Relaxed structures: Ge2Si

One point defect at a time was put into Ge2Si: Ge vacancy (site 2 of 4); Ge vacancy (site 4 of 4). The perfect cell has 24 atoms. Its lattice was held, and the atoms relaxed.

Ge2Si (C2), relaxed in r2SCAN:
{"group": "C2", "cell": {"a": 8.3, "b": 8.239, "c": 7.012, "beta": 90.14}, "sites": [["Ge", "4c", 0.0818, 0.0049, 0.7496], ["Ge", "4c", 0.1003, 0.7677, 0.2591], ["Ge", "4c", 0.2252, 0.3959, 0.4897], ["Ge", "4c", 0.2274, 0.6002, 0.0018], ["Si", "2a", 0, 0.4142, 0], ["Si", "2b", 0, 0.5818, 0.5], ["Si", "4c", 0.102, 0.2332, 0.2357]]}

A neutral Ge vacancy (site 2 of 4) in Ge2Si (C2), 24-atom cell, relaxed in r2SCAN:
23
Lattice="0 8.2394 0 -8.3001 0 0.0098 4.1417 -4.1197 7.0068" pbc="T T T"
Ge -0.715 0.035 1.704
Si 0.906 1.825 1.698
Ge -4.783 4.201 1.67
Ge -3.277 2.244 1.799
Ge 0.704 6.273 1.752
Si -3.978 6.439 2.073
Ge 1.946 3.251 3.393
Ge -5.936 -0.919 3.453
Ge -2.277 -0.748 3.455
Si 0.006 4.752 3.469
Si -4.147 0.813 3.574
Ge -1.853 3.251 3.574
Ge -0.783 -1.852 5.115
Ge -3.56 4.05 5.192
Si -5.03 -2.248 5.297
Si -0.769 1.896 5.342
Ge 3.125 2.123 5.352
Ge 0.889 0.039 5.624
Si -3.64 -1.06 6.795
Ge -1.952 -3.286 6.855
Ge 1.857 -3.273 6.999
Ge -2.274 0.897 6.963
Si -0.033 3.45 6.991

A neutral Ge vacancy (site 2 of 4) in Ge2Si (C2), 24-atom cell, relaxed in PBEsol:
23
Lattice="0 8.1965 0 -8.2674 0 0.0077 4.1271 -4.0983 6.8893" pbc="T T T"
Ge -4.787 4.189 1.634
Ge -0.745 0.064 1.68
Si 0.887 1.844 1.731
Ge -3.308 2.202 1.706
Ge 0.673 6.246 1.663
Si -3.966 6.416 2.075
Ge -5.989 -0.841 3.356
Ge -1.83 3.225 3.428
Ge 1.964 3.243 3.427
Si 0.023 4.745 3.426
Ge -2.267 -0.728 3.47
Si -4.15 0.832 3.549
Si -4.987 -2.233 5.108
Ge -0.763 -1.856 5.115
Ge -3.523 4.006 5.084
Si -0.711 1.87 5.157
Ge 3.128 2.087 5.415
Ge 0.934 0.022 5.599
Si -3.606 -1.069 6.64
Ge -1.956 -3.312 6.815
Ge 1.852 -3.27 6.789
Ge -2.26 0.907 6.76
Si -0.023 3.4 6.847

A neutral Ge vacancy (site 4 of 4) in Ge2Si (C2), 24-atom cell, relaxed in r2SCAN:
23
Lattice="0 8.2394 0 -8.3001 0 0.0098 4.1417 -4.1197 7.0068" pbc="T T T"
Ge -6.047 0.72 0.019
Si -4.158 7.392 0.066
Si 0.806 1.875 1.567
Ge -4.76 4.249 1.668
Ge -3.272 2.25 1.776
Si -3.181 6.114 1.821
Ge 0.746 6.364 1.777
Ge -0.876 0.087 2.084
Si -4.641 1.01 3.336
Ge 1.931 3.242 3.272
Ge -6.007 -0.935 3.518
Si 0.025 4.756 3.459
Ge -1.841 3.243 3.57
Ge 0.652 0.008 5.17
Ge -3.437 4.188 5.205
Si -4.924 -2.165 5.324
Si -0.875 1.883 5.337
Ge -5.02 2.297 5.281
Ge -0.258 -2.254 5.544
Ge 1.809 -3.27 6.93
Si -4.175 -0.678 6.983
Ge -2.294 0.826 6.997
Ge 2.172 0.842 6.99

A neutral Ge vacancy (site 4 of 4) in Ge2Si (C2), 24-atom cell, relaxed in PBEsol:
23
Lattice="0 8.1965 0 -8.2674 0 0.0077 4.1271 -4.0983 6.8893" pbc="T T T"
Si -4.149 7.413 0.027
Ge -6.088 0.709 0.087
Ge -1.912 5.009 0.088
Si 0.764 1.911 1.632
Ge -3.296 2.271 1.652
Ge -4.809 4.294 1.713
Ge 0.611 6.338 1.664
Si -3.285 6.242 1.898
Ge -0.928 0.157 2.146
Si -4.184 0.568 3.19
Ge 1.91 3.213 3.334
Ge -6.066 -0.909 3.373
Ge -1.822 3.278 3.422
Si 0.065 4.771 3.443
Si -4.925 -2.173 5.145
Ge 0.692 0.068 5.14
Ge -4.889 2.083 5.058
Ge -3.439 4.113 5.11
Si -0.876 1.914 5.192
Ge -0.305 -2.182 5.522
Ge 1.877 -3.286 6.785
Ge -2.305 0.827 6.829
Si 4.085 -0.708 6.853
